Relaxed structures: TiO2

In TiO2, a fraction x of the Ti atoms was replaced by Zr. Every composition used one cell of 12 atoms with 4 of these sites, and the atoms and the lattice relaxed.

ZrTi3O8 (C222), relaxed in PBEsol (VASP):
{"group": "C222", "cell": {"a": 5.406, "b": 9.893, "c": 5.414}, "sites": [["O", "4g", 0, 0.2134, 0], ["O", "4h", 0, 0.2915, 0.5], ["O", "8l", 0.2423, 0.4502, 0.7396], ["Ti", "2c", 0, 0.5, 0.5], ["Ti", "4k", 0.25, 0.25, 0.7446], ["Zr", "2a", 0, 0, 0]]}

ZrTi3O8 (C222), relaxed in LDA (SIESTA):
{"group": "C222", "cell": {"a": 5.37, "b": 9.817, "c": 5.379}, "sites": [["O", "4g", 0, 0.2141, 0], ["O", "4h", 0, 0.2914, 0.5], ["O", "8l", 0.2423, 0.4502, 0.7394], ["Ti", "2c", 0, 0.5, 0.5], ["Ti", "4k", 0.25, 0.25, 0.7446], ["Zr", "2a", 0, 0, 0]]}

ZrTiO4 (I-4m2), relaxed in PBEsol (VASP):
{"group": "I-4m2", "cell": {"a": 3.887, "c": 10.145}, "sites": [["O", "4e", 0, 0, 0.2139], ["O", "4f", 0, 0.5, 0.0563], ["Ti", "2c", 0, 0.5, 0.25], ["Zr", "2a", 0, 0, 0]]}

Zr3TiO8 (C222), relaxed in PBEsol (VASP):
{"group": "C222", "cell": {"a": 5.568, "b": 10.427, "c": 5.577}, "sites": [["O", "4g", 0, 0.3057, 0], ["O", "4h", 0, 0.2011, 0.5], ["O", "8l", 0.2428, 0.4575, 0.7594], ["Ti", "2b", 0, 0.5, 0], ["Zr", "2d", 0, 0, 0.5], ["Zr", "4k", 0.25, 0.25, 0.7552]]}
